Relaxed structures: V2O5

In V2O5, one V atom in 8 was replaced by Rh or Re. All runs used one cell of 28 atoms, in which the atoms and the lattice relaxed.

V2O5 (C2/c), relaxed in r2SCAN+D3(BJ):
{"group": "C2/c", "cell": {"a": 11.826, "b": 4.632, "c": 5.31, "beta": 104.04}, "sites": [["O", "4e", 0, 0.1122, 0.75], ["O", "8f", 0.1088, 0.4368, 0.4793], ["O", "8f", 0.204, 0.0695, 0.1324], ["V", "8f", 0.1411, 0.2383, 0.7398]]}

V2O5 (started in C2/c), relaxed in PBE0-1/3:
{"group": "P-1", "cell": {"a": 4.626, "b": 5.367, "c": 6.296, "alpha": 77.1, "beta": 68.45, "gamma": 89.99}, "sites": [["O", "2i", 0.12, 0.75, 0], ["O", "2i", 0.1374, 0.6321, 0.5925], ["O", "2i", 0.2702, 0.132, 0.5925], ["O", "2i", 0.3242, 0.0132, 0.2203], ["O", "2i", 0.4553, 0.5131, 0.2205], ["V", "2i", 0.0966, 0.763, 0.2836], ["V", "2i", 0.3803, 0.737, 0.7163]]}

Rh substituting for V in V2O5 (C2/c), 1 in 8, spin-polarized, relaxed in r2SCAN:
28
Lattice="-6 -2.288 -0.0688 1.1885 4.6257 -5.1276 1.2429 -4.6657 -5.1509" pbc="T T T"
V 0.391 -1.096 -8.989
O 2.09 -0.527 -9.028
O -0.456 0.298 -8.419
O -2.829 -0.259 -7.855
O 0.477 -2.074 -7.659
O -1.927 -2.626 -7.075
V -0.056 -3.521 -6.468
O -4.468 -1.781 -6.486
V -2.75 -1.211 -6.516
V -0.137 1.074 -6.405
O -1.073 -0.34 -5.861
O -3.448 -4.323 -5.289
O -3.456 0.29 -5.273
O -0.077 -2.599 -5.12
O -0.138 2.005 -5.08
O -2.485 -1.986 -4.481
O -2.501 2.651 -4.486
V -3.455 -3.378 -3.913
O -5.075 -2.813 -3.933
V -0.844 -1.119 -3.854
V -3.566 1.076 -3.841
O -1.642 0.288 -3.274
O -4.091 -0.231 -2.793
O -0.738 -2.061 -2.517
O -3.089 -2.645 -1.96
O 0.272 0.49 -1.313
Rh -3.907 -1.173 -1.141
O -2.225 -0.334 -0.684

Rh substituting for V in V2O5 (C2/c), 1 in 8, spin-polarized, relaxed in PBEsol:
28
Lattice="-5.9877 -2.2969 -0.0604 1.1949 4.639 -5.1103 1.2322 -4.6449 -5.1067" pbc="T T T"
O 2.094 -0.505 -8.963
V 0.407 -1.076 -8.939
O -0.462 0.323 -8.373
O -2.821 -0.245 -7.808
O 0.483 -2.059 -7.609
O -1.907 -2.623 -7.025
V -2.765 -1.199 -6.466
V -0.083 -3.505 -6.434
O -4.467 -1.759 -6.449
V -0.168 1.096 -6.388
O -1.071 -0.325 -5.826
O -3.444 -4.32 -5.238
O -3.43 0.276 -5.241
O -0.091 -2.562 -5.085
O -0.152 2.042 -5.058
O -2.478 -1.971 -4.452
O -2.492 2.653 -4.465
V -3.435 -3.358 -3.853
O -5.064 -2.805 -3.89
V -0.827 -1.109 -3.84
V -3.529 1.079 -3.805
O -1.642 0.31 -3.253
O -4.066 -0.229 -2.76
O -0.737 -2.056 -2.505
O -3.075 -2.661 -1.951
O 0.278 0.501 -1.299
Rh -3.915 -1.167 -1.117
O -2.223 -0.338 -0.685

Rh substituting for V in V2O5 (C2/c), 1 in 8, spin-polarized, relaxed in r2SCAN+D3(BJ):
28
Lattice="-5.9836 -2.2853 -0.0539 1.1995 4.6152 -5.1035 1.2459 -4.6445 -5.1191" pbc="T T T"
O 2.106 -0.504 -8.976
V 0.416 -1.084 -8.931
O -0.442 0.312 -8.37
O -2.811 -0.267 -7.819
O 0.5 -2.051 -7.596
O -1.901 -2.627 -7.027
V -2.736 -1.207 -6.476
V -0.054 -3.504 -6.422
O -4.444 -1.785 -6.438
V -0.129 1.075 -6.366
O -1.057 -0.34 -5.824
O -3.436 -4.302 -5.261
O -3.436 0.294 -5.254
O -0.066 -2.588 -5.069
O -0.123 2.002 -5.036
O -2.483 2.645 -4.452
O -2.47 -1.973 -4.448
V -3.431 -3.361 -3.881
O -5.053 -2.792 -3.893
V -0.822 -1.108 -3.823
V -3.54 1.071 -3.816
O -1.636 0.3 -3.253
O -4.079 -0.244 -2.784
O -0.724 -2.043 -2.484
O -3.075 -2.649 -1.942
O 0.271 0.48 -1.306
Rh -3.901 -1.173 -1.128
O -2.22 -0.337 -0.677

Re substituting for V in V2O5 (C2/c), 1 in 8, spin-polarized, relaxed in r2SCAN (doubtful):
28
Lattice="-5.9917 -2.322 0.0035 1.2551 4.6777 -5.1368 1.2988 -4.7212 -5.1665" pbc="T T T"
O 2.199 -0.566 -9.053
V 0.577 -1.102 -9.007
O -0.395 0.323 -8.405
O -2.757 -0.327 -7.832
O 0.579 -2.083 -7.666
O -1.833 -2.667 -7.058
V -0.165 -3.453 -6.457
V -2.637 -1.196 -6.475
O -4.387 -1.815 -6.411
V -0.021 1.066 -6.403
O -1.028 -5.071 -5.825
O -0.996 -0.364 -5.84
O -3.4 -4.368 -5.29
O -3.366 0.278 -5.247
O -0.085 -2.639 -5.053
O -0.07 2.019 -5.077
O -2.465 2.722 -4.527
O -2.456 -2.037 -4.44
V -3.294 -3.467 -3.918
V -3.347 1.134 -3.862
O -5.015 -2.901 -3.83
V -0.712 -1.117 -3.798
O -1.597 0.304 -3.261
O -4.004 -0.276 -2.652
O -0.71 -2.075 -2.462
O -3.12 -2.7 -1.897
O -5.653 -1.792 -1.243
Re -3.961 -1.27 -1.203

Re substituting for V in V2O5 (C2/c), 1 in 8, spin-polarized, relaxed in PBEsol (doubtful):
28
Lattice="-5.9963 -2.3266 -0.0382 1.2298 4.6625 -5.1103 1.2415 -4.6731 -5.1175" pbc="T T T"
O -3.831 -2.883 -8.991
V 0.489 -1.093 -8.946
O -0.42 0.309 -8.364
O -2.787 -0.278 -7.79
O 0.511 -2.086 -7.616
O -1.864 -2.657 -7.024
V -0.201 -3.482 -6.438
O -4.43 -1.788 -6.415
V -2.712 -1.192 -6.434
V -0.093 1.085 -6.385
O -1.053 -5.002 -5.815
O -1.048 -0.342 -5.812
O -3.436 -4.398 -5.244
O -3.404 0.267 -5.227
O -0.122 -2.599 -5.06
O -0.117 2.055 -5.061
O -2.483 2.675 -4.493
O -2.491 -2.014 -4.434
V -3.391 -3.416 -3.853
O -5.061 -2.884 -3.865
V -3.388 1.159 -3.852
V -0.785 -1.13 -3.831
O -1.654 0.313 -3.26
O -4.012 -0.247 -2.685
O -0.746 -2.083 -2.485
O -3.119 -2.675 -1.906
O 0.294 0.546 -1.278
Re -3.991 -1.208 -1.198

Re substituting for V in V2O5 (C2/c), 1 in 8, spin-polarized, relaxed in r2SCAN+D3(BJ):
28
Lattice="-5.9784 -2.3147 0.0125 1.2596 4.6642 -5.1109 1.3003 -4.6978 -5.1322" pbc="T T T"
O 2.21 -0.545 -8.996
V 0.591 -1.09 -8.946
O -0.382 0.332 -8.352
O -2.746 -0.324 -7.797
O 0.594 -2.064 -7.601
O -1.82 -2.659 -7.011
V -0.156 -3.44 -6.411
O -4.37 -1.813 -6.367
V -2.633 -1.188 -6.436
V -0.018 1.065 -6.361
O -1.017 -5.048 -5.787
O -0.987 -0.361 -5.802
O -3.391 -4.348 -5.264
O -3.354 0.285 -5.228
O -0.075 -2.629 -5.005
O -0.061 2.016 -5.032
O -2.451 2.716 -4.491
O -2.444 -2.019 -4.408
V -3.288 -3.447 -3.888
O -4.999 -2.875 -3.8
V -0.706 -1.109 -3.772
V -3.334 1.138 -3.839
O -1.595 0.314 -3.239
O -3.996 -0.282 -2.649
O -0.702 -2.057 -2.431
O -3.106 -2.698 -1.878
O -5.644 -1.797 -1.231
Re -3.955 -1.264 -1.195
